Relaxed structures: Hf2ZrS6

One point defect at a time was put into Hf2ZrS6: Hf-on-Zr antisite; Zr-on-Hf antisite. The perfect cell has 36 atoms. Its lattice was held, and the atoms relaxed.

A neutral Hf-on-Zr antisite in Hf2ZrS6 (R-3), 36-atom cell, relaxed in PBE+D3(BJ) (VASP):
{"group": "R-3", "cell": {"a": 12.505, "c": 17.227}, "sites": [["Hf", "3a", 0, 0, 0], ["Hf", "6c", 0, 0, 0.3334], ["Hf", "18f", 0.0003, 0.5001, 0.6667], ["S", "18f", 0, 0.8335, 0.0842], ["S", "18f", 0, 0.6681, 0.9155], ["S", "18f", 0.0015, 0.8347, 0.7511], ["S", "18f", 0.0016, 0.1669, 0.5821], ["Zr", "9e", 0, 0.5, 0]]}

A neutral Zr-on-Hf antisite in Hf2ZrS6 (R-3), 36-atom cell, relaxed in PBE+D3(BJ) (VASP):
{"group": "R3", "cell": {"a": 12.505, "c": 17.227}, "sites": [["Hf", "3a", 0, 0, 0.3334], ["Hf", "9b", 0, 0.5, 0.6667], ["Hf", "9b", 0.1668, 0.8331, 0.6666], ["S", "9b", 0, 0.3319, 0.0846], ["S", "9b", 0, 0.6681, 0.9154], ["S", "9b", 0.0002, 0.168, 0.9154], ["S", "9b", 0.0002, 0.8322, 0.0846], ["S", "9b", 0.0014, 0.8332, 0.7516], ["S", "9b", 0.0014, 0.1682, 0.5818], ["S", "9b", 0.1666, 0.0015, 0.2488], ["S", "9b", 0.1667, 0.1651, 0.418], ["Zr", "3a", 0, 0, 0.6667], ["Zr", "3a", 0, 0, 0.9999], ["Zr", "9b", 0.0003, 0.5001, 0]]}
